Ta2WNbC4 (Cmmm)

This crystal was derived from Ta2WTiC4 (Cmmm; itself made from TaC by substitution) by replacing Ti by Nb.

The geometry is from r2SCAN (our DFT code, 500 eV cutoff) under symmetry constraints. Values from PBEsol (our DFT code) and the machine-learned potential MACE-MPA-0 follow a separate relaxation.

Computing times, on virtual CPUs of a shared AMD EPYC server
Method | k-points | One run
r2SCAN (our DFT code) | 7×7×11 | 41 s on 1 CPU
r2SCAN (VASP) | 7×7×11 | not given
PBEsol (our DFT code) | 7×7×11 | 38 s on 1 CPU
OFR2 (VASP) | 7×7×11 | not given
LAK (VASP) | 7×7×11 | not given
HSE06 (our DFT code) | 6×6×9 | 35 s on 4 CPUs
MACE-MPA-0 | n/a | under 1 s on 1 CPU
PBEsol+DMFT (w2dynamics) | 12×8×8 | not given
One run is the wall time to compute the 8-atom cell from scratch, at fixed geometry with those k-points, plus any analysis of its bands, orbitals and charges, which differs between methods. DMFT's k-points and times are for primitive cells, which can have fewer atoms, and one run covers its bands and all the iterations of its loop.

A machine-learned potential finds that this structure, once disturbed, distorts and gains at least 5 meV per atom. The formation energy's elemental references include diamond-cubic C. The density of states is a broadened average over interpolated bands, and can be 20% or more from the value at the Fermi level itself.

Property | Method and value
Formation energy (eV/atom) | r2SCAN gives −0.498, PBEsol gives −0.468, MACE-MPA-0 gives −0.412
Volume per atom (Å³) | r2SCAN gives 10.94, PBEsol gives 10.77, MACE-MPA-0 gives 11.07
Bulk modulus (GPa) | PBEsol gives 350, MACE-MPA-0 gives 384
Density of states at E_F (states/eV per atom) | r2SCAN gives 0.33, PBEsol gives 0.34
Shear modulus (GPa) | PBEsol gives 229, MACE-MPA-0 gives 184

It has no band gap in r2SCAN, and the states at the Fermi level are mainly Ta d, Nb d and W d. It has none in HSE06 either. Dynamical mean-field theory (PBEsol+DMFT in w2dynamics; U = 3 eV and J = 0.48 eV on Nb d) describes the paramagnet at 600 K. Such results depend on U and J. The paramagnet is a Fermi liquid. It has a mass enhancement of 1.0 and no large unscreened d moment.

At 0 K, PBEsol finds no imaginary vibration at the zone centre, though MACE-MPA-0 finds it unstable, with imaginary vibration at the zone centre (down to 60i cm⁻¹).

data_Ta2WNbC4
_symmetry_space_group_name_H-M 'Cmmm'
_symmetry_Int_Tables_number 65
_cell_length_a 6.274
_cell_length_b 8.891
_cell_length_c 3.139
_cell_angle_alpha 90
_cell_angle_beta 90
_cell_angle_gamma 90
loop_
_atom_site_label
_atom_site_fract_x
_atom_site_fract_y
_atom_site_fract_z
C1 0.245 0 0
C2 0 0.2481 0.5
Nb1 0 0.5 0.5
Ta1 0.25 0.25 0
W1 0 0 0.5